Relaxed structures: Ag3SnSe4

In Ag3SnSe4, one Ag atom in 12 (site 2 of 2) was replaced by Cu or Cd. All runs used one cell of 32 atoms, in which the atoms and the lattice relaxed.

Ag3SnSe4 (I-42m), relaxed in r2SCAN (our DFT code):
{"group": "I-42m", "cell": {"a": 5.994, "c": 12.11}, "sites": [["Ag", "2a", 0, 0, 0], ["Ag", "4d", 0, 0.5, 0.25], ["Se", "8i", 0.2457, 0.2457, 0.3762], ["Sn", "2b", 0, 0, 0.5]]}

Ag3SnSe4 (I-42m), relaxed in PBEsol (our DFT code):
{"group": "I-42m", "cell": {"a": 5.92, "c": 12.0}, "sites": [["Ag", "2a", 0, 0, 0], ["Ag", "4d", 0, 0.5, 0.25], ["Se", "8i", 0.2498, 0.2498, 0.3744], ["Sn", "2b", 0, 0, 0.5]]}

Ag3SnSe4 (I-42m), relaxed in N12 (VASP):
{"group": "I-42m", "cell": {"a": 5.968, "c": 12.051}, "sites": [["Ag", "2a", 0, 0, 0], ["Ag", "4d", 0, 0.5, 0.25], ["Se", "8i", 0.2463, 0.2463, 0.3759], ["Sn", "2b", 0, 0, 0.5]]}

Ag3SnSe4 (I-42m), relaxed in HSE06 (our DFT code):
{"group": "I-42m", "cell": {"a": 6.011, "c": 12.145}, "sites": [["Ag", "2a", 0, 0, 0], ["Ag", "4d", 0, 0.5, 0.25], ["Se", "8i", 0.2439, 0.2439, 0.377], ["Sn", "2b", 0, 0, 0.5]]}

Cu substituting for Ag (site 2 of 2) in Ag3SnSe4 (I-42m), 1 in 12, relaxed in r2SCAN (our DFT code):
{"group": "I-4", "cell": {"a": 8.466, "c": 23.879}, "sites": [["Ag", "2a", 0, 0, 0], ["Ag", "2b", 0, 0, 0.5], ["Ag", "2c", 0, 0.5, 0.25], ["Ag", "4e", 0, 0, 0.2528], ["Ag", "4f", 0, 0.5, 0.0043], ["Ag", "8g", 0.2445, 0.7491, 0.6272], ["Cu", "2d", 0, 0.5, 0.75], ["Se", "8g", 0.0011, 0.7466, 0.9377], ["Se", "8g", 0.0032, 0.2477, 0.1876], ["Se", "8g", 0.0054, 0.2672, 0.6927], ["Se", "8g", 0.007, 0.7548, 0.4337], ["Sn", "8g", 0.2427, 0.7479, 0.8732]]}

Cu substituting for Ag (site 2 of 2) in Ag3SnSe4 (I-42m), 1 in 12, relaxed in PBEsol (our DFT code):
{"group": "I-4", "cell": {"a": 8.355, "c": 23.727}, "sites": [["Ag", "2a", 0, 0, 0], ["Ag", "2b", 0, 0, 0.5], ["Ag", "2c", 0, 0.5, 0.25], ["Ag", "4e", 0, 0, 0.2522], ["Ag", "4f", 0, 0.5, 0.0038], ["Ag", "8g", 0.2442, 0.7476, 0.627], ["Cu", "2d", 0, 0.5, 0.75], ["Se", "8g", 0.001, 0.7517, 0.1882], ["Se", "8g", 0.0013, 0.2658, 0.6932], ["Se", "8g", 0.0013, 0.7542, 0.4349], ["Se", "8g", 0.0015, 0.2532, 0.9386], ["Sn", "8g", 0.2445, 0.7476, 0.8733]]}

Cu substituting for Ag (site 2 of 2) in Ag3SnSe4 (I-42m), 1 in 12, relaxed in N12 (VASP):
{"group": "I-4", "cell": {"a": 8.42, "c": 23.822}, "sites": [["Ag", "2a", 0, 0, 0], ["Ag", "2b", 0, 0, 0.5], ["Ag", "2c", 0, 0.5, 0.25], ["Ag", "4e", 0, 0, 0.2522], ["Ag", "4f", 0, 0.5, 0.0031], ["Ag", "8g", 0.2445, 0.7493, 0.6273], ["Cu", "2d", 0, 0.5, 0.75], ["Se", "8g", 0.0009, 0.7474, 0.9375], ["Se", "8g", 0.0026, 0.2482, 0.1877], ["Se", "8g", 0.005, 0.2659, 0.6925], ["Se", "8g", 0.0055, 0.7537, 0.4344], ["Sn", "8g", 0.2442, 0.7478, 0.8733]]}

Cu substituting for Ag (site 2 of 2) in Ag3SnSe4 (I-42m), 1 in 12, relaxed in HSE06 (our DFT code):
{"group": "I-4", "cell": {"a": 8.492, "c": 23.945}, "sites": [["Ag", "2a", 0, 0, 0], ["Ag", "2b", 0, 0, 0.5], ["Ag", "2c", 0, 0.5, 0.25], ["Ag", "4e", 0, 0, 0.2523], ["Ag", "4f", 0, 0.5, 0.0036], ["Ag", "8g", 0.2447, 0.7495, 0.6271], ["Cu", "2d", 0, 0.5, 0.75], ["Se", "8g", 0.0032, 0.7472, 0.937], ["Se", "8g", 0.0049, 0.248, 0.1872], ["Se", "8g", 0.0072, 0.2657, 0.6919], ["Se", "8g", 0.0087, 0.7542, 0.4336], ["Sn", "8g", 0.2435, 0.7477, 0.8732]]}

Cd substituting for Ag (site 2 of 2) in Ag3SnSe4 (I-42m), 1 in 12, relaxed in r2SCAN (our DFT code):
{"group": "I-4", "cell": {"a": 8.53, "c": 24.106}, "sites": [["Ag", "2a", 0, 0, 0], ["Ag", "2b", 0, 0, 0.5], ["Ag", "2c", 0, 0.5, 0.25], ["Ag", "4e", 0, 0, 0.2468], ["Ag", "4f", 0, 0.5, 0.0005], ["Ag", "8g", 0.2482, 0.7504, 0.1245], ["Cd", "2d", 0, 0.5, 0.75], ["Se", "8g", 0.0043, 0.7497, 0.9373], ["Se", "8g", 0.0043, 0.2521, 0.1865], ["Se", "8g", 0.0056, 0.7507, 0.437], ["Se", "8g", 0.0062, 0.2457, 0.6864], ["Sn", "8g", 0.2477, 0.249, 0.1242]]}

Cd substituting for Ag (site 2 of 2) in Ag3SnSe4 (I-42m), 1 in 12, relaxed in PBEsol (our DFT code):
{"group": "I-4", "cell": {"a": 8.421, "c": 23.923}, "sites": [["Ag", "2a", 0, 0, 0], ["Ag", "2b", 0, 0, 0.5], ["Ag", "2c", 0, 0.5, 0.25], ["Ag", "4e", 0, 0, 0.2468], ["Ag", "4f", 0, 0.5, 0.0003], ["Ag", "8g", 0.2488, 0.7507, 0.1245], ["Cd", "2d", 0, 0.5, 0.75], ["Se", "8g", 0.0002, 0.7478, 0.1873], ["Se", "8g", 0.0002, 0.7498, 0.9383], ["Se", "8g", 0.001, 0.7504, 0.438], ["Se", "8g", 0.0024, 0.2439, 0.6868], ["Sn", "8g", 0.2469, 0.2493, 0.1241]]}

Cd substituting for Ag (site 2 of 2) in Ag3SnSe4 (I-42m), 1 in 12, relaxed in N12 (VASP):
{"group": "I-4", "cell": {"a": 8.489, "c": 24.013}, "sites": [["Ag", "2a", 0, 0, 0], ["Ag", "2b", 0, 0, 0.5], ["Ag", "2c", 0, 0.5, 0.25], ["Ag", "4e", 0, 0, 0.247], ["Ag", "4f", 0, 0.5, 0.0009], ["Ag", "8g", 0.2472, 0.7509, 0.1242], ["Cd", "2d", 0, 0.5, 0.75], ["Se", "8g", 0.004, 0.2519, 0.1867], ["Se", "8g", 0.004, 0.7495, 0.9377], ["Se", "8g", 0.0045, 0.2453, 0.6864], ["Se", "8g", 0.005, 0.7509, 0.437], ["Sn", "8g", 0.2482, 0.2489, 0.1243]]}

Cd substituting for Ag (site 2 of 2) in Ag3SnSe4 (I-42m), 1 in 12, relaxed in HSE06 (our DFT code):
{"group": "I-4", "cell": {"a": 8.555, "c": 24.173}, "sites": [["Ag", "2a", 0, 0, 0], ["Ag", "2b", 0, 0, 0.5], ["Ag", "2c", 0, 0.5, 0.25], ["Ag", "4e", 0, 0, 0.2471], ["Ag", "4f", 0, 0.5, 0.0005], ["Ag", "8g", 0.248, 0.7501, 0.1246], ["Cd", "2d", 0, 0.5, 0.75], ["Se", "8g", 0.0059, 0.7498, 0.9368], ["Se", "8g", 0.0063, 0.2519, 0.1862], ["Se", "8g", 0.0075, 0.7507, 0.4365], ["Se", "8g", 0.008, 0.2467, 0.6862], ["Sn", "8g", 0.2479, 0.2488, 0.1243]]}
